Crystal record: Ni2AgZn (P4/mmm)

Ni2AgZn was modelled from Pd2AgZn (P4/mmm) by replacing Pd by Ni.

Structure relaxed by r2SCAN in our DFT code. Also run on that structure: RPA@r2SCAN (VASP). Relaxed separately: the hybrid HSE06 (our DFT code) and PBEsol (our DFT code).

Computing times, on virtual CPUs of a shared AMD EPYC server
Method | k-points | One run
r2SCAN (our DFT code) | 13×13×6 | 28 s on 1 CPU
PBEsol (our DFT code) | 13×13×6 | 16 s on 1 CPU
r2SCAN+rVV10 (our DFT code) | 13×13×6 | 15 s on 1 CPU
HSE06 (our DFT code) | 11×11×5 | 25 s on 4 CPUs
HSE03 (our DFT code) | 11×11×5 | 27 s on 4 CPUs
RPA@r2SCAN (VASP) | n/a | not given
One run is the wall time to compute the 4-atom cell from scratch, at fixed geometry with those k-points, plus any analysis of its bands, orbitals and charges, which differs between methods. The RPA's time for a cell covers about twenty starts of its program, on the primitive cell and several k-meshes, which count as one run.

The properties listed below are for a state with no moment on Ni. The RPA's numerical error is about 5 meV per atom in a crystal with a clear gap and 15 in one without, or at times three times that, so it doesn't resolve smaller differences. Its formation energies count from magnetic elements whose own energies can be 0.1 to 0.2 eV per atom off. HSE06 tends to make a metal's bands too wide and its moments too large, so a GGA is often nearer to measurement. The density of states is a broadened average over interpolated bands, and can be 20% or more from the value at the Fermi level itself.

{"space_group": "P4/mmm (No. 123)", "abc_angstrom": [2.838, 2.838, 6.273], "angles": [90, 90, 90], "sites": [["Zn", "1d", 0.5, 0.5, 0.5], ["Ni", "2g", 0, 0, 0.2791], ["Ag", "1c", 0.5, 0.5, 0]]}

At 0 K, r2SCAN finds no imaginary vibration at the zone centre, though the machine-learned potential MACE-MPA-0 finds a vibration that is very soft or unstable. In r2SCAN it is unstable against its elements.

Property | Method and value
Formation energy (eV/atom) | r2SCAN gives 0.030, HSE06 gives 0.038, PBEsol gives −0.013, RPA@r2SCAN gives 0.006
Volume per atom (Å³) | r2SCAN gives 12.63, HSE06 gives 12.87, PBEsol gives 12.44
Bulk modulus (GPa) | HSE06 gives 139, PBEsol gives 166
Density of states at E_F (states/eV per atom) | r2SCAN gives 0.40, HSE06 gives 0.19, PBEsol gives 0.45
Shear modulus (GPa) | HSE06 gives 55, PBEsol gives 45
Debye temperature from elasticity (K) | HSE06 gives 345, PBEsol gives 312

It has no band gap in r2SCAN, and the states at the Fermi level are mainly Ni d. It has none in HSE06 or HSE03 either.